Relaxed structures: ZrGe3Si2N8

In ZrGe3Si2N8, one Ge atom in 6 (6-fold site) was replaced by Ga, Sn or Bi. All runs used one cell of 28 atoms, in which the atoms and the lattice relaxed.

ZrGe3Si2N8 (Imm2), relaxed in PBE (VASP):
{"group": "Imm2", "cell": {"a": 5.839, "b": 5.922, "c": 8.327}, "sites": [["Ge", "2a", 0, 0, 0.5026], ["Ge", "4d", 0, 0.2484, 0.124], ["N", "4c", 0.2265, 0, 0.1024], ["N", "4c", 0.2353, 0.5, 0.1415], ["N", "4d", 0, 0.2127, 0.8842], ["N", "4d", 0, 0.2763, 0.3697], ["Si", "4c", 0.2437, 0, 0.8772], ["Zr", "2b", 0, 0.5, 0.7496]]}

Ga substituting for Ge (6-fold site) in ZrGe3Si2N8 (Imm2), 1 in 6, spin-polarized, relaxed in PBE (VASP):
28
Lattice="-5.8502 0 0 0 -5.9336 -0.0099 0 0.0139 8.3372" pbc="T T T"
Ge -2.925 -2.954 0.029
N -4.501 -0.04 0.826
N -1.349 -0.04 0.826
Ge 0 -1.474 1.029
Ga 0 -4.446 1.053
N -4.451 -2.927 1.19
N -1.399 -2.927 1.19
Zr -2.925 -5.925 2.063
N 0 -4.267 3.133
Si -4.35 -2.956 3.141
Si -1.5 -2.956 3.141
N 0 -1.627 3.081
N -2.925 -4.211 3.193
N -2.925 -1.686 3.211
Ge 0 -5.918 4.185
N -4.246 -2.952 5.02
N -1.605 -2.952 5.02
Ge -2.925 -4.427 5.198
Ge -2.925 -1.482 5.206
N -4.299 0.008 5.346
N -1.551 0.008 5.346
Zr 0 -2.972 6.244
N -2.925 -4.593 7.243
N -2.925 -1.321 7.231
N 0 -4.705 7.31
Si -4.426 -0.001 7.31
Si -1.425 -0.001 7.31
N 0 -1.272 7.359

Sn substituting for Ge (6-fold site) in ZrGe3Si2N8 (Imm2), 1 in 6, relaxed in PBE (VASP):
28
Lattice="-5.878 0 0 0 -5.9962 -0.0324 0 0.0454 8.3839" pbc="T T T"
Ge -2.939 -2.962 0
N -4.488 -0.079 0.82
N -1.39 -0.079 0.82
Sn 0 -4.486 1.028
Ge 0 -1.483 1.022
N -4.443 -2.912 1.197
N -1.436 -2.912 1.197
Zr -2.939 0.011 2.11
N 0 -1.63 3.097
N 0 -4.29 3.189
N -2.939 -4.234 3.2
Si -4.354 -2.95 3.178
Si -1.524 -2.95 3.178
N -2.939 -1.683 3.243
Ge 0 -5.967 4.216
N -4.257 -2.961 5.044
N -1.621 -2.961 5.044
Ge -2.939 -4.453 5.214
Ge -2.939 -1.48 5.229
N -4.309 0.014 5.373
N -1.569 0.014 5.373
Zr 0 -2.979 6.239
N -2.939 -1.309 7.246
N 0 -4.742 7.277
N -2.939 -4.615 7.257
Si -4.442 0.002 7.32
Si -1.436 0.002 7.32
N 0 -1.274 7.398

Bi substituting for Ge (6-fold site) in ZrGe3Si2N8 (Imm2), 1 in 6, relaxed in PBE (VASP):
28
Lattice="-5.9126 0 0 0 -6.0715 -0.0682 0 0.0954 8.4395" pbc="T T T"
Ge -2.956 -2.949 -0.008
N -4.464 -0.14 0.787
N -1.448 -0.14 0.787
Bi 0 -4.523 1.007
Ge 0 -1.489 1.014
N -4.418 -2.842 1.226
N -1.495 -2.842 1.226
Zr -2.956 0.006 2.136
N 0 -1.626 3.107
N -2.956 -4.258 3.193
Si -4.367 -2.946 3.211
Si -1.546 -2.946 3.211
N 0 -4.276 3.301
N -2.956 -1.678 3.283
Ge 0 -6.006 4.239
N -4.269 -2.965 5.067
N -1.643 -2.965 5.067
Ge -2.956 -4.481 5.225
Ge -2.956 -1.471 5.259
N -4.328 0.028 5.401
N -1.585 0.028 5.401
Zr 0 -2.997 6.235
N 0 -4.82 7.193
N -2.956 -4.661 7.249
N -2.956 -1.286 7.264
Si -4.463 0.013 7.334
Si -1.449 0.013 7.334
N 0 -1.282 7.434
